Relaxed structures: EuAl2Ge2

In EuAl2Ge2, a fraction x of the Eu atoms was replaced by La. Every composition used one cell of 15 atoms with 3 of these sites, and the atoms and the lattice relaxed.

EuAl2Ge2 (P-3m1), spin-polarized, relaxed in PBEsol (VASP):
{"group": "P-3m1", "cell": {"a": 4.208, "c": 6.953}, "sites": [["Al", "2d", "1/3", "2/3", 0.6343], ["Eu", "1a", 0, 0, 0], ["Ge", "2d", "1/3", "2/3", 0.2592]]}

LaAl2Ge2 (P-3m1), relaxed in PBEsol (VASP):
{"group": "P-3m1", "cell": {"a": 4.269, "c": 6.953}, "sites": [["Al", "2d", "1/3", "2/3", 0.3616], ["Ge", "2d", "1/3", "2/3", 0.7311], ["La", "1a", 0, 0, 0]]}
